Relaxed structures: ScBi2AlO6

The amount of Cd in ScBi2AlO6 was varied, by putting it in place of one Bi atom (site 1 of 2) in cells of 70, 40 and 20 atoms. In each cell the atoms and the lattice relaxed.

Cd substituting for Bi (site 1 of 2) in ScBi2AlO6 (R3), 25% Cd, spin-polarized, relaxed in PBEsol (doubtful):
20
Lattice="-2.7415 4.7485 0 2.7415 4.7485 0 -2.7415 1.5828 -9.1467" pbc="T T T"
Cd 0 6.331 -8.954
O -1.799 3.558 -8.56
O -4.244 4.528 -8.56
O -2.181 6.16 -8.56
Sc -2.742 7.914 -7.664
Bi -2.742 4.748 -6.776
O -0.368 4.73 -6.205
O -3.913 6.813 -6.205
O -1.202 7.451 -6.205
Al 0 6.331 -5.28
Bi 0 3.166 -4.527
O -2.381 3.04 -4.003
O 1.081 5.29 -4.003
O -1.442 5.915 -4.003
Sc -2.742 4.748 -2.935
Bi 0 6.331 -2.25
O -0.546 1.641 -1.67
O -1.047 4.4 -1.67
O -1.149 8.204 -1.67
Al 0 3.166 -0.645
